Relaxed structures: Eu2PBr

In Eu2PBr, a fraction x of the Eu atoms was replaced by Ca. Every composition used one cell of 8 atoms with 4 of these sites, and the atoms and the lattice relaxed.

Eu2PBr (R-3m), spin-polarized, relaxed in r2SCAN (VASP):
{"group": "R-3m", "cell": {"a": 4.299, "c": 21.584}, "sites": [["Br", "3b", 0, 0, 0.5], ["Eu", "6c", 0, 0, 0.2623], ["P", "3a", 0, 0, 0]]}

CaEuPBr (P2/m), spin-polarized, relaxed in r2SCAN (VASP):
{"group": "P2/m", "cell": {"a": 7.403, "b": 4.268, "c": 7.549, "beta": 109.28}, "sites": [["Br", "1f", 0, 0.5, 0.5], ["Br", "1g", 0.5, 0, 0.5], ["Ca", "2n", 0.2344, 0.5, 0.2017], ["Eu", "2m", 0.2607, 0, 0.7853], ["P", "1a", 0, 0, 0], ["P", "1e", 0.5, 0.5, 0]]}

Ca3EuP2Br2 (Pm), spin-polarized, relaxed in r2SCAN (VASP):
{"group": "Pm", "cell": {"a": 7.368, "b": 4.252, "c": 7.49, "beta": 109.15}, "sites": [["Br", "1a", 0.5061, 0, 0.4985], ["Br", "1b", 0.9914, 0.5, 0.4942], ["Ca", "1a", 0.7353, 0, 0.2064], ["Ca", "1b", 0.2357, 0.5, 0.2065], ["Ca", "1b", 0.7673, 0.5, 0.8009], ["Eu", "1a", 0.2618, 0, 0.7867], ["P", "1a", 0.0009, 0, 0.0042], ["P", "1b", 0.5014, 0.5, 0.0026]]}

Ca2PBr (R-3m), relaxed in r2SCAN (VASP):
{"group": "R-3m", "cell": {"a": 4.231, "c": 21.058}, "sites": [["Br", "3b", 0, 0, 0.5], ["Ca", "6c", 0, 0, 0.2653], ["P", "3a", 0, 0, 0]]}
